Relaxed structures: Sr3Ta2O8

In Sr3Ta2O8, a fraction x of the Ta atoms was replaced by Nb. Every composition used one cell of 13 atoms with 2 of these sites, and the atoms and the lattice relaxed.

Sr3Ta2O8 (R-3m), unstable to distortion according to a learned potential, relaxed in HSE06 (VASP):
{"group": "R-3m", "cell": {"a": 5.989, "c": 19.998}, "sites": [["O", "6c", 0, 0, 0.3122], ["O", "18h", 0.0051, 0.5025, 0.7668], ["Sr", "3a", 0, 0, 0], ["Sr", "6c", 0, 0, 0.1931], ["Ta", "6c", 0, 0, 0.4035]]}

Sr3Ta2O8 (R-3m), unstable to distortion according to a learned potential, relaxed in PBEsol (VASP):
{"group": "R-3m", "cell": {"a": 5.921, "c": 20.005}, "sites": [["O", "6c", 0, 0, 0.3122], ["O", "18h", 0.0096, 0.5048, 0.7676], ["Sr", "3a", 0, 0, 0], ["Sr", "6c", 0, 0, 0.1939], ["Ta", "6c", 0, 0, 0.4041]]}

Sr3Ta2O8 (R-3m), unstable to distortion according to a learned potential, relaxed in LDA (GPAW):
{"group": "R-3m", "cell": {"a": 5.808, "c": 19.866}, "sites": [["O", "6c", 0, 0, 0.3125], ["O", "18h", 0.0112, 0.5056, 0.7679], ["Sr", "3a", 0, 0, 0], ["Sr", "6c", 0, 0, 0.1946], ["Ta", "6c", 0, 0, 0.4041]]}

Sr3Ta2O8 (R-3m), unstable to distortion according to a learned potential, relaxed in MS2 (GPAW):
{"group": "R-3m", "cell": {"a": 5.939, "c": 20.121}, "sites": [["O", "6c", 0, 0, 0.313], ["O", "18h", 0.0079, 0.504, 0.7676], ["Sr", "3a", 0, 0, 0], ["Sr", "6c", 0, 0, 0.1945], ["Ta", "6c", 0, 0, 0.4041]]}

Sr3Ta2O8 (R-3m), unstable to distortion according to a learned potential, relaxed in mBEEF (VASP):
{"group": "R-3m", "cell": {"a": 6.01, "c": 20.072}, "sites": [["O", "6c", 0, 0, 0.313], ["O", "18h", 0.0032, 0.5016, 0.7667], ["Sr", "3a", 0, 0, 0], ["Sr", "6c", 0, 0, 0.1937], ["Ta", "6c", 0, 0, 0.4037]]}

Sr3Ta2O8 (R-3m), unstable to distortion according to a learned potential, relaxed in AM05 (SIESTA):
{"group": "R-3m", "cell": {"a": 5.907, "c": 20.053}, "sites": [["O", "6c", 0, 0, 0.3133], ["O", "18h", 0.0093, 0.5047, 0.7679], ["Sr", "3a", 0, 0, 0], ["Sr", "6c", 0, 0, 0.1949], ["Ta", "6c", 0, 0, 0.4046]]}

Sr3TaNbO8 (R3m), unstable to distortion according to a learned potential, relaxed in PBEsol (VASP):
{"group": "R3m", "cell": {"a": 5.909, "c": 20.009}, "sites": [["Nb", "3a", 0, 0, 0.4041], ["O", "3a", 0, 0, 0.3128], ["O", "3a", 0, 0, 0.6876], ["O", "9b", 0.0087, 0.5043, 0.7676], ["O", "9b", 0.1718, 0.3435, 0.5656], ["Sr", "3a", 0, 0, 0.0001], ["Sr", "3a", 0, 0, 0.1942], ["Sr", "3a", 0, 0, 0.8057], ["Ta", "3a", 0, 0, 0.5958]]}

Sr3TaNbO8 (R3m), unstable to distortion according to a learned potential, relaxed in r2SCAN (VASP):
{"group": "R3m", "cell": {"a": 5.939, "c": 20.137}, "sites": [["Nb", "3a", 0, 0, 0.404], ["O", "3a", 0, 0, 0.3131], ["O", "3a", 0, 0, 0.6872], ["O", "9b", 0.007, 0.5035, 0.7675], ["O", "9b", 0.1707, 0.3414, 0.5658], ["Sr", "3a", 0, 0, 0], ["Sr", "3a", 0, 0, 0.1943], ["Sr", "3a", 0, 0, 0.8056], ["Ta", "3a", 0, 0, 0.596]]}

Sr3TaNbO8 (R3m), unstable to distortion according to a learned potential, relaxed in LDA (GPAW):
{"group": "R3m", "cell": {"a": 5.792, "c": 19.856}, "sites": [["Nb", "3a", 0, 0, 0.5959], ["O", "3a", 0, 0, 0.3127], ["O", "3a", 0, 0, 0.6866], ["O", "9b", 0.0119, 0.506, 0.768], ["O", "9b", 0.1713, 0.3425, 0.5655], ["Sr", "3a", 0, 0, 0.195], ["Sr", "3a", 0, 0, 0.8052], ["Sr", "3a", 0, 0, 0.9998], ["Ta", "3a", 0, 0, 0.4042]]}

Sr3TaNbO8 (R3m), unstable to distortion according to a learned potential, relaxed in MS2 (GPAW):
{"group": "R3m", "cell": {"a": 5.927, "c": 20.109}, "sites": [["Nb", "3a", 0, 0, 0.5959], ["O", "3a", 0, 0, 0.3131], ["O", "3a", 0, 0, 0.6863], ["O", "9b", 0.0085, 0.5042, 0.7676], ["O", "9b", 0.1698, 0.3395, 0.5659], ["Sr", "3a", 0, 0, 0.1948], ["Sr", "3a", 0, 0, 0.8053], ["Sr", "3a", 0, 0, 0.9998], ["Ta", "3a", 0, 0, 0.4043]]}

Sr3TaNbO8 (R3m), unstable to distortion according to a learned potential, relaxed in mBEEF (VASP):
{"group": "R3m", "cell": {"a": 6.002, "c": 20.073}, "sites": [["Nb", "3a", 0, 0, 0.5963], ["O", "3a", 0, 0, 0.3131], ["O", "3a", 0, 0, 0.6866], ["O", "9b", 0.0036, 0.5018, 0.7667], ["O", "9b", 0.1679, 0.3359, 0.5667], ["Sr", "3a", 0, 0, 0.194], ["Sr", "3a", 0, 0, 0.8061], ["Sr", "3a", 0, 0, 0], ["Ta", "3a", 0, 0, 0.4038]]}

Sr3TaNbO8 (R3m), unstable to distortion according to a learned potential, relaxed in AM05 (SIESTA):
{"group": "R3m", "cell": {"a": 5.905, "c": 20.058}, "sites": [["Nb", "3a", 0, 0, 0.5953], ["O", "3a", 0, 0, 0.3135], ["O", "3a", 0, 0, 0.6865], ["O", "9b", 0.0096, 0.5048, 0.7679], ["O", "9b", 0.1715, 0.3431, 0.5653], ["Sr", "3a", 0, 0, 0.0001], ["Sr", "3a", 0, 0, 0.1952], ["Sr", "3a", 0, 0, 0.8049], ["Ta", "3a", 0, 0, 0.4047]]}

Sr3Nb2O8 (R-3m), unstable to distortion according to a learned potential, relaxed in HSE06 (VASP):
{"group": "R-3m", "cell": {"a": 5.963, "c": 19.996}, "sites": [["Nb", "6c", 0, 0, 0.4037], ["O", "6c", 0, 0, 0.3131], ["O", "18h", 0.0045, 0.5023, 0.7669], ["Sr", "3a", 0, 0, 0], ["Sr", "6c", 0, 0, 0.1937]]}

Sr3Nb2O8 (R-3m), unstable to distortion according to a learned potential, relaxed in LDA (GPAW):
{"group": "R-3m", "cell": {"a": 5.776, "c": 19.847}, "sites": [["Nb", "6c", 0, 0, 0.4042], ["O", "6c", 0, 0, 0.3135], ["O", "18h", 0.01, 0.505, 0.768], ["Sr", "3a", 0, 0, 0], ["Sr", "6c", 0, 0, 0.1952]]}

Sr3Nb2O8 (R-3m), unstable to distortion according to a learned potential, relaxed in MS2 (GPAW):
{"group": "R-3m", "cell": {"a": 5.915, "c": 20.096}, "sites": [["Nb", "6c", 0, 0, 0.4042], ["O", "6c", 0, 0, 0.3138], ["O", "18h", 0.0068, 0.5034, 0.7675], ["Sr", "3a", 0, 0, 0], ["Sr", "6c", 0, 0, 0.1949]]}
